Cu2SiTe3 (Fdd2)

The starting structure is a calculated one from the Alexandria database (agm005849548).

The geometry is from PBEsol (VASP, 500 eV cutoff) under symmetry constraints. Single-point runs followed with the hybrid HSE06 (VASP). Values from the machine-learned potential PET-OMat-S+D3(BJ) follow a separate relaxation.

Computing times, on virtual CPUs of a shared Intel Xeon server
Method | k-points | One run
PBEsol (VASP) | 3×3×3 | 8.9 min on 2 CPUs
r2SCAN (VASP) | 3×3×3 | 8.6 min on 6 CPUs
SCAN+rVV10 (VASP) | 3×3×3 | 16 min on 8 CPUs
HSE06 (VASP) | 2×2×2 | 8 min on 16 CPUs
PET-OMat-S+D3(BJ) | n/a | under 1 s on 1 CPU
One run is the wall time to compute the 24-atom cell from scratch, at fixed geometry with those k-points, plus any analysis of its bands, orbitals and charges, which differs between methods.

Spin-orbit coupling is left out of the properties listed below, though the crystal holds Te.

{"space_group": "Fdd2 (No. 43)", "abc_angstrom": [8.358, 24.992, 11.71], "angles": [90, 90, 90], "sites": [["Si", "16b", 0.0131, 0.1665, 0.0056], ["Cu", "8a", 0, 0, 0.0002], ["Cu", "8a", 0, 0, 0.5055], ["Cu", "16b", 0.0092, 0.3311, 0.0075], ["Te", "16b", 0.0021, 0.0841, 0.6247], ["Te", "16b", 0.2466, 0.1688, 0.3844], ["Te", "16b", 0.2468, 0.0017, 0.3818]]}

Cu has 4 Te at 2.52 to 2.58 Å; Si has 4 Te at 2.52 to 2.64 Å.

Property | PBEsol | HSE06 | PET-OMat-S+D3(BJ)
Band gap (eV) | 0.05 | 0.79 | n/a
Formation energy (eV/atom) | −0.041 | n/a | 0.000
Volume per atom (Å³) | 25.48 | n/a | 25.35
Bulk modulus (GPa) | 60 | n/a | 59
Shear modulus (GPa) | 25 | n/a | 23

The PBEsol gap is so narrow that the bands may be crossed or inverted.

At 0 K, PBEsol finds no imaginary vibration at the zone centre.